Relaxed structures: Cd3SeTe2

Hydrostatic pressure was applied to Cd3SeTe2. The atoms and the lattice relaxed at each pressure.

Cd3SeTe2 (P-3m1), at 1.5 GPa, relaxed in PBEsol (Quantum ESPRESSO):
{"group": "P-3m1", "cell": {"a": 4.105, "c": 10.229}, "sites": [["Cd", "1b", 0, 0, 0.5], ["Cd", "2d", "1/3", "2/3", 0.8485], ["Se", "1a", 0, 0, 0], ["Te", "2d", "1/3", "2/3", 0.3272]]}

Cd3SeTe2 (P-3m1), at 1.5 GPa, relaxed in PBE (CP2K):
{"group": "P-3m1", "cell": {"a": 4.194, "c": 10.423}, "sites": [["Cd", "1b", 0, 0, 0.5], ["Cd", "2d", "1/3", "2/3", 0.8483], ["Se", "1a", 0, 0, 0], ["Te", "2d", "1/3", "2/3", 0.3272]]}

Cd3SeTe2 (P-3m1), at 3 GPa, relaxed in PBEsol (Quantum ESPRESSO):
{"group": "P-3m1", "cell": {"a": 4.076, "c": 10.16}, "sites": [["Cd", "1b", 0, 0, 0.5], ["Cd", "2d", "1/3", "2/3", 0.8486], ["Se", "1a", 0, 0, 0], ["Te", "2d", "1/3", "2/3", 0.3271]]}

Cd3SeTe2 (P-3m1), at 3 GPa, relaxed in PBE (CP2K):
{"group": "P-3m1", "cell": {"a": 4.159, "c": 10.342}, "sites": [["Cd", "1b", 0, 0, 0.5], ["Cd", "2d", "1/3", "2/3", 0.8484], ["Se", "1a", 0, 0, 0], ["Te", "2d", "1/3", "2/3", 0.3271]]}

Cd3SeTe2 (P-3m1), at 4.5 GPa, relaxed in PBEsol (Quantum ESPRESSO):
{"group": "P-3m1", "cell": {"a": 4.051, "c": 10.101}, "sites": [["Cd", "1b", 0, 0, 0.5], ["Cd", "2d", "1/3", "2/3", 0.8486], ["Se", "1a", 0, 0, 0], ["Te", "2d", "1/3", "2/3", 0.327]]}

Cd3SeTe2 (P-3m1), at 4.5 GPa, relaxed in PBE (CP2K):
{"group": "P-3m1", "cell": {"a": 4.128, "c": 10.27}, "sites": [["Cd", "1b", 0, 0, 0.5], ["Cd", "2d", "1/3", "2/3", 0.8484], ["Se", "1a", 0, 0, 0], ["Te", "2d", "1/3", "2/3", 0.327]]}
